Relaxed structures: ZnAu2Ga

Hydrostatic pressure was applied to ZnAu2Ga. The atoms and the lattice relaxed at each pressure.

ZnAu2Ga (P63/mmc), unstable to distortion according to a learned potential, relaxed in PBEsol (GPAW):
{"group": "P6_3/mmc", "cell": {"a": 4.339, "c": 8.475}, "sites": [["Au", "4f", "1/3", "2/3", 0.5909], ["Ga", "2a", 0, 0, 0], ["Zn", "2c", "1/3", "2/3", 0.25]]}

ZnAu2Ga (P63/mmc), unstable to distortion according to a learned potential, relaxed in vdW-DF3-opt2 (Quantum ESPRESSO):
{"group": "P6_3/mmc", "cell": {"a": 4.339, "c": 8.625}, "sites": [["Au", "4f", "1/3", "2/3", 0.5935], ["Ga", "2a", 0, 0, 0], ["Zn", "2c", "1/3", "2/3", 0.25]]}

ZnAu2Ga (P63/mmc), at 2.5 GPa, relaxed in r2SCAN (VASP):
{"group": "P6_3/mmc", "cell": {"a": 4.297, "c": 8.545}, "sites": [["Au", "4f", "1/3", "2/3", 0.5927], ["Ga", "2a", 0, 0, 0], ["Zn", "2c", "1/3", "2/3", 0.25]]}

ZnAu2Ga (P63/mmc), at 2.5 GPa, relaxed in PBEsol (GPAW):
{"group": "P6_3/mmc", "cell": {"a": 4.317, "c": 8.399}, "sites": [["Au", "4f", "1/3", "2/3", 0.5905], ["Ga", "2a", 0, 0, 0], ["Zn", "2c", "1/3", "2/3", 0.25]]}

ZnAu2Ga (P63/mmc), at 2.5 GPa, relaxed in vdW-DF3-opt2 (Quantum ESPRESSO):
{"group": "P6_3/mmc", "cell": {"a": 4.312, "c": 8.546}, "sites": [["Au", "4f", "1/3", "2/3", 0.593], ["Ga", "2a", 0, 0, 0], ["Zn", "2c", "1/3", "2/3", 0.25]]}

ZnAu2Ga (P63/mmc), at 5 GPa, relaxed in r2SCAN (VASP):
{"group": "P6_3/mmc", "cell": {"a": 4.277, "c": 8.47}, "sites": [["Au", "4f", "1/3", "2/3", 0.5922], ["Ga", "2a", 0, 0, 0], ["Zn", "2c", "1/3", "2/3", 0.25]]}

ZnAu2Ga (P63/mmc), at 5 GPa, relaxed in PBEsol (GPAW):
{"group": "P6_3/mmc", "cell": {"a": 4.293, "c": 8.346}, "sites": [["Au", "4f", "1/3", "2/3", 0.5904], ["Ga", "2a", 0, 0, 0], ["Zn", "2c", "1/3", "2/3", 0.25]]}

ZnAu2Ga (P63/mmc), at 5 GPa, relaxed in vdW-DF3-opt2 (Quantum ESPRESSO):
{"group": "P6_3/mmc", "cell": {"a": 4.288, "c": 8.477}, "sites": [["Au", "4f", "1/3", "2/3", 0.5927], ["Ga", "2a", 0, 0, 0], ["Zn", "2c", "1/3", "2/3", 0.25]]}

ZnAu2Ga (P63/mmc), at 7.5 GPa, relaxed in r2SCAN (VASP):
{"group": "P6_3/mmc", "cell": {"a": 4.258, "c": 8.406}, "sites": [["Au", "4f", "1/3", "2/3", 0.5918], ["Ga", "2a", 0, 0, 0], ["Zn", "2c", "1/3", "2/3", 0.25]]}

ZnAu2Ga (P63/mmc), at 7.5 GPa, relaxed in PBEsol (GPAW):
{"group": "P6_3/mmc", "cell": {"a": 4.272, "c": 8.296}, "sites": [["Au", "4f", "1/3", "2/3", 0.5903], ["Ga", "2a", 0, 0, 0], ["Zn", "2c", "1/3", "2/3", 0.25]]}

ZnAu2Ga (P63/mmc), at 7.5 GPa, relaxed in vdW-DF3-opt2 (Quantum ESPRESSO):
{"group": "P6_3/mmc", "cell": {"a": 4.265, "c": 8.418}, "sites": [["Au", "4f", "1/3", "2/3", 0.5925], ["Ga", "2a", 0, 0, 0], ["Zn", "2c", "1/3", "2/3", 0.25]]}

ZnAu2Ga (P63/mmc), at 10 GPa, relaxed in r2SCAN (VASP):
{"group": "P6_3/mmc", "cell": {"a": 4.239, "c": 8.353}, "sites": [["Au", "4f", "1/3", "2/3", 0.5916], ["Ga", "2a", 0, 0, 0], ["Zn", "2c", "1/3", "2/3", 0.25]]}

ZnAu2Ga (P63/mmc), at 10 GPa, relaxed in PBEsol (GPAW):
{"group": "P6_3/mmc", "cell": {"a": 4.253, "c": 8.251}, "sites": [["Au", "4f", "1/3", "2/3", 0.5902], ["Ga", "2a", 0, 0, 0], ["Zn", "2c", "1/3", "2/3", 0.25]]}

ZnAu2Ga (P63/mmc), at 10 GPa, relaxed in vdW-DF2 (VASP):
{"group": "P6_3/mmc", "cell": {"a": 4.365, "c": 8.972}, "sites": [["Au", "4f", "1/3", "2/3", 0.5978], ["Ga", "2a", 0, 0, 0], ["Zn", "2c", "1/3", "2/3", 0.25]]}

ZnAu2Ga (P63/mmc), at 10 GPa, relaxed in vdW-DF3-opt2 (Quantum ESPRESSO):
{"group": "P6_3/mmc", "cell": {"a": 4.245, "c": 8.364}, "sites": [["Au", "4f", "1/3", "2/3", 0.5922], ["Ga", "2a", 0, 0, 0], ["Zn", "2c", "1/3", "2/3", 0.25]]}
